Relaxed structures: SrHfNi4Si4

Biaxial strain was applied to SrHfNi4Si4 in the (010) plane. Positive strain is tensile. Indices refer to the conventional cell of the ordered crystal (C2/m). On the tetragonal axes of the simpler crystal in which Sr and Hf aren't told apart, (010) is of the type {100}. The atoms and the rest of the lattice relaxed, so that the only stress is the imposed one.

SrHfNi4Si4 (C2/m), -3% biaxial strain in the (010) plane, relaxed in PBEsol (VASP):
{"group": "C2/m", "cell": {"a": 9.949, "b": 3.99, "c": 7.584, "beta": 112.11}, "sites": [["Hf", "2a", 0, 0, 0], ["Ni", "4i", 0.2412, 0, 0.8785], ["Ni", "4i", 0.2469, 0, 0.3647], ["Si", "4i", 0.1203, 0.5, 0.8206], ["Si", "4i", 0.1317, 0.5, 0.3067], ["Sr", "2c", 0, 0, 0.5]]}

SrHfNi4Si4 (C2/m), -1.5% biaxial strain in the (010) plane, relaxed in PBEsol (VASP):
{"group": "C2/m", "cell": {"a": 10.103, "b": 3.94, "c": 7.702, "beta": 112.11}, "sites": [["Hf", "2a", 0, 0, 0], ["Ni", "4i", 0.2438, 0, 0.8792], ["Ni", "4i", 0.2487, 0, 0.3665], ["Si", "4i", 0.1206, 0.5, 0.8212], ["Si", "4i", 0.1304, 0.5, 0.3048], ["Sr", "2c", 0, 0, 0.5]]}

SrHfNi4Si4 (C2/m), +1.5% biaxial strain in the (010) plane, relaxed in PBEsol (VASP):
{"group": "C2/m", "cell": {"a": 10.41, "b": 3.84, "c": 7.936, "beta": 112.11}, "sites": [["Hf", "2a", 0, 0, 0], ["Ni", "4i", 0.2487, 0.5, 0.6309], ["Ni", "4i", 0.2489, 0, 0.8807], ["Si", "4i", 0.1212, 0.5, 0.8227], ["Si", "4i", 0.1277, 0.5, 0.3009], ["Sr", "2c", 0, 0, 0.5]]}

SrHfNi4Si4 (C2/m), +3% biaxial strain in the (010) plane, relaxed in PBEsol (VASP):
{"group": "C2/m", "cell": {"a": 10.564, "b": 3.788, "c": 8.053, "beta": 112.11}, "sites": [["Hf", "2a", 0, 0, 0], ["Ni", "4i", 0.2479, 0.5, 0.63], ["Ni", "4i", 0.2487, 0.5, 0.1186], ["Si", "4i", 0.1215, 0.5, 0.8235], ["Si", "4i", 0.1263, 0.5, 0.299], ["Sr", "2c", 0, 0, 0.5]]}

SrHfNi4Si4 (C2/m), +3% biaxial strain in the (010) plane, other dimensions held, relaxed in PBEsol (VASP):
{"group": "C2/m", "cell": {"a": 10.564, "b": 3.89, "c": 8.053, "beta": 112.11}, "sites": [["Hf", "2a", 0, 0, 0], ["Ni", "4i", 0.2487, 0, 0.881], ["Ni", "4i", 0.2498, 0.5, 0.6331], ["Si", "4i", 0.1222, 0.5, 0.8241], ["Si", "4i", 0.1284, 0.5, 0.3], ["Sr", "2c", 0, 0, 0.5]]}
